Relaxed structures: Ga4TeSe3

One point defect at a time was put into Ga4TeSe3: Ga vacancy (site 3 of 4); Ga-on-Se antisite (site 2 of 3); Se-on-Te antisite. The perfect cell has 32 atoms. Its lattice was held, and the atoms relaxed.

A neutral Ga vacancy (site 3 of 4) in Ga4TeSe3 (P3m1), 32-atom cell, relaxed in PBE+D3(BJ) (GPAW):
31
Lattice="6.6845 0 3.8593 -6.6845 0 3.8593 0 -16.0526 0" pbc="T T T"
Se 0.004 -2.499 0.002
Se 0.9 -6.021 1.554
Ga -1.12 -14.91 1.913
Ga -1.118 -1.32 1.911
Ga 3.39 -9.269 2.086
Ga -3.264 -9.072 2.06
Se 1.323 -10.509 2.287
Ga -0.084 -6.84 3.698
Se 4.47 -5.749 3.662
Ga -4.463 -14.91 3.843
Se -2.274 -5.596 3.775
Se -0.003 -2.484 3.834
Ga -4.466 -1.32 3.844
Ga 2.223 -1.332 3.846
Ga 2.228 -14.932 3.854
Te -0.006 -13.542 3.87
Se -2.175 -10.318 3.945
Se 4.924 -9.676 4.03
Ga 0.116 -9.269 3.977
Ga -3.435 -6.84 5.633
Ga 3.27 -6.606 5.659
Se 0.941 -5.749 5.699
Ga -1.107 -14.967 5.796
Te -3.325 -13.542 5.786
Te 3.334 -13.494 5.77
Se -3.357 -2.484 5.771
Se 3.337 -2.475 5.775
Ga -1.111 -1.366 5.789
Se 1.032 -9.676 6.277
Ga -0.168 -7.45 7.422
Te -0.007 -13.495 7.701

A neutral Ga-on-Se antisite (site 2 of 3) in Ga4TeSe3 (P3m1), 32-atom cell, relaxed in PBE+D3(BJ) (GPAW):
{"group": "P3m1", "cell": {"a": 7.719, "c": 16.053}, "sites": [["Ga", "1a", 0, 0, 0.3598], ["Ga", "1b", "1/3", "2/3", 0.0897], ["Ga", "1b", "1/3", "2/3", 0.9359], ["Ga", "1c", "2/3", "1/3", 0.4169], ["Ga", "1c", "2/3", "1/3", 0.5705], ["Ga", "3d", 0.1687, 0.3374, 0.5687], ["Ga", "3d", 0.1724, 0.3449, 0.4142], ["Ga", "3d", 0.3334, 0.1667, 0.9331], ["Ga", "3d", 0.3337, 0.1668, 0.0855], ["Se", "1a", 0, 0, 0.6388], ["Se", "1c", "2/3", "1/3", 0.157], ["Se", "3d", 0.1642, 0.3284, 0.1591], ["Se", "3d", 0.5006, 0.0012, 0.6428], ["Se", "3d", 0.5008, 0.0016, 0.3433], ["Te", "1c", "2/3", "1/3", 0.847], ["Te", "3d", 0.1675, 0.3351, 0.8481]]}

A neutral Se-on-Te antisite in Ga4TeSe3 (P3m1), 32-atom cell, relaxed in PBE+D3(BJ) (GPAW):
{"group": "P3m1", "cell": {"a": 7.719, "c": 16.053}, "sites": [["Ga", "1a", 0, 0, 0.0835], ["Ga", "1a", 0, 0, 0.9313], ["Ga", "1b", "1/3", "2/3", 0.4195], ["Ga", "1b", "1/3", "2/3", 0.5725], ["Ga", "3d", 0.0017, 0.5008, 0.0824], ["Ga", "3d", 0.0068, 0.5034, 0.9297], ["Ga", "3d", 0.3325, 0.1663, 0.5728], ["Ga", "3d", 0.3329, 0.1664, 0.4198], ["Se", "1b", "1/3", "2/3", 0.1553], ["Se", "1b", "1/3", "2/3", 0.8568], ["Se", "1c", "2/3", "1/3", 0.3488], ["Se", "1c", "2/3", "1/3", 0.6438], ["Se", "3d", 0.1666, 0.3332, 0.3482], ["Se", "3d", 0.1671, 0.3341, 0.6446], ["Se", "3d", 0.3344, 0.1672, 0.1539], ["Te", "3d", 0.3323, 0.1661, 0.8447]]}
